MgCdNiO3 (Cmcm)

This crystal was modelled from MgCdZnO3 (Cmc21; itself made from ZnO by substitution) by replacing Zn by Ni.

We optimised the atoms and lattice with plane-wave PBEsol in VASP, keeping the symmetry.

Computing times, on virtual CPUs of a shared server
Method | k-points | One run
PBEsol (VASP) | 9×6×9 | 2.4 min on 12 CPUs
One run is the wall time to compute the 12-atom cell from scratch, at fixed geometry with those k-points, plus any analysis of its bands, orbitals and charges, which differs between methods.

The cell's proportions changed by 44% as it relaxed. The density of states is a broadened average over interpolated bands, and can be 20% or more from the value at the Fermi level itself. PBEsol often misses the gap of magnetic compounds like this one. The spins were started parallel, and another order may lie lower.

data_MgCdNiO3
_symmetry_space_group_name_H-M 'Cmcm'
_symmetry_Int_Tables_number 63
_cell_length_a 3.989
_cell_length_b 15.923
_cell_length_c 4.288
_cell_angle_alpha 90
_cell_angle_beta 90
_cell_angle_gamma 90
loop_
_atom_site_label
_atom_site_fract_x
_atom_site_fract_y
_atom_site_fract_z
O1 0 0.4354 0.25
O2 0 0.069 0.25
O3 0 0.2075 0.75
Mg1 0 0.0776 0.75
Ni1 0 0.5596 0.25
Cd1 0 0.2204 0.25

Formation energy (eV/atom): PBEsol gives −1.403
Spin moment per atom (μB): PBEsol gives 0.25
Volume per atom (Å³): PBEsol gives 11.35
Density of states within 0.4 eV of E_F (states/eV per atom): PBEsol gives 0.30

It has no band gap in PBEsol, and the states at the Fermi level are mainly Ni d and O p. The machine-learned potential PET-OMat-S has no result, as it relaxes the crystal to another structure.